Relaxed structures: Cu2InAlS2Se2

In Cu2InAlS2Se2, one In atom in 4 was replaced by Ti or Pb. All runs used one cell of 32 atoms, in which the atoms and the lattice relaxed.

Ti substituting for In in Cu2InAlS2Se2 (P1), 1 in 4, spin-polarized, relaxed in r2SCAN (VASP):
32
Lattice="5.5132 5.5216 -0.0055 -8.2287 2.7581 5.5617 2.7827 -8.2663 5.5522" pbc="T T T"
Cu 0.018 -0.008 0.012
Se 4.163 1.599 1.378
Cu 0.202 -2.562 2.733
In -2.79 0.165 2.767
Ti 2.628 0.174 2.755
Cu 0.245 2.865 2.79
S 1.31 -3.917 4.232
Se -1.254 -1.308 4.234
Se 4.169 -1.201 4.175
S 1.347 1.512 4.247
Se -1.24 4.171 4.247
S -4.193 1.577 4.258
Al 0.021 -5.281 5.522
Cu 2.788 -2.719 5.521
Al -5.465 0.205 5.549
Cu 2.785 2.734 5.529
Al 5.548 -5.274 5.567
Al 0.014 0.226 5.573
Cu -2.761 2.777 5.6
Se 1.512 -6.627 6.848
S 4.123 -4.046 6.845
S -1.364 -4.074 6.86
Se -3.979 -1.146 6.86
Se 1.507 -1.124 6.88
S -1.387 1.442 6.88
S -6.814 1.472 6.86
Cu -2.532 -5.359 8.335
In -5.514 -2.601 8.335
In -0.004 -2.607 8.349
Cu -2.588 0.17 8.37
Se -3.962 -4.05 9.801
S -1.411 -1.155 9.817

Ti substituting for In in Cu2InAlS2Se2 (P1), 1 in 4, spin-polarized, relaxed in PBEsol (VASP):
32
Lattice="5.4767 5.4869 -0.0073 -8.1724 2.737 5.534 2.7617 -8.2137 5.527" pbc="T T T"
Cu 0.021 -0.008 0.021
Se 4.154 1.583 1.399
Cu 0.209 -2.542 2.726
Ti 2.606 0.177 2.738
In -2.771 0.17 2.756
Cu 0.238 2.856 2.767
Se 4.12 -1.212 4.126
S 1.306 -3.87 4.208
Se -1.251 -1.329 4.21
S 1.34 1.514 4.202
S -4.159 1.595 4.242
Se -1.239 4.112 4.229
Al 0.013 -5.249 5.486
Al 5.511 -5.239 5.549
Cu 2.767 -2.699 5.49
Al -5.428 0.202 5.525
Al 0.01 0.223 5.544
Cu 2.764 2.705 5.483
Cu -2.744 2.759 5.584
Se 1.522 -6.586 6.813
S -1.383 -4.047 6.826
S 4.067 -4.009 6.814
Se -3.921 -1.155 6.821
Se 1.525 -1.121 6.845
S -6.779 1.471 6.844
S -1.404 1.432 6.856
Cu -2.514 -5.326 8.296
In -5.471 -2.589 8.298
In -0.005 -2.593 8.305
Cu -2.569 0.154 8.329
Se -3.936 -4.056 9.759
S -1.393 -1.126 9.773

Pb substituting for In in Cu2InAlS2Se2 (P1), 1 in 4, relaxed in r2SCAN (VASP):
32
Lattice="5.5653 5.5818 0.0193 -8.3046 2.811 5.5992 2.8131 -8.3358 5.5521" pbc="T T T"
Cu 0.177 -2.659 2.795
In -2.791 0.151 2.787
Pb 2.631 0.16 2.772
Cu 0.226 2.918 2.801
Se -1.268 4.221 4.202
S 1.347 -3.953 4.286
Se -1.223 -1.275 4.289
S -4.24 1.576 4.256
Se 4.374 -1.323 4.373
S 1.252 1.772 4.468
Al 5.617 -5.295 5.53
Al -5.557 0.183 5.509
Al 0.078 -5.321 5.607
Cu 2.825 -2.76 5.602
Cu -2.736 -2.713 5.646
Al 0.003 0.312 5.646
Cu -2.793 2.816 5.568
S -7.071 1.306 6.732
Se -3.959 4.526 6.837
Se 1.586 -6.718 6.878
S -1.351 -4.09 6.893
S 4.215 -4.105 6.887
Se -4.053 -1.067 6.922
Se 1.523 -1.083 6.9
S -1.427 1.528 6.935
Cu -2.557 -5.389 8.351
In -5.571 -2.587 8.375
In 0.002 -2.581 8.362
Cu -2.613 0.249 8.402
Se -3.989 -4.051 9.827
S -1.442 -1.128 9.79
Cu 0.067 0.023 11.108

Pb substituting for In in Cu2InAlS2Se2 (P1), 1 in 4, relaxed in PBEsol (VASP):
32
Lattice="5.5292 5.5434 0.0119 -8.2501 2.7837 5.5706 2.7921 -8.2828 5.534" pbc="T T T"
Pb 2.637 0.171 2.738
Cu 0.178 -2.631 2.811
In -2.777 0.152 2.777
Cu 0.228 2.895 2.774
S -4.212 1.588 4.24
Se -1.261 4.157 4.177
S 1.339 -3.912 4.27
Se -1.232 -1.304 4.271
Se 4.324 -1.345 4.342
S 1.253 1.758 4.42
Al 5.575 -5.254 5.505
Al -5.523 0.176 5.491
Cu -2.767 2.786 5.534
Al 0.066 -5.292 5.584
Cu 2.793 -2.751 5.584
Cu -2.715 -2.714 5.617
Al 0.003 0.296 5.613
S -7.046 1.3 6.725
Se -3.892 4.502 6.794
Se 1.593 -6.683 6.851
S -1.375 -4.067 6.872
S 4.156 -4.073 6.859
Se -3.998 -1.08 6.888
Se 1.538 -1.09 6.87
S -1.439 1.516 6.896
Cu -2.544 -5.361 8.323
In -5.533 -2.581 8.339
In 0 -2.572 8.329
Cu -2.595 0.239 8.349
S -1.43 -1.099 9.74
Se -3.971 -4.065 9.791
Cu 0.058 0.014 11.06
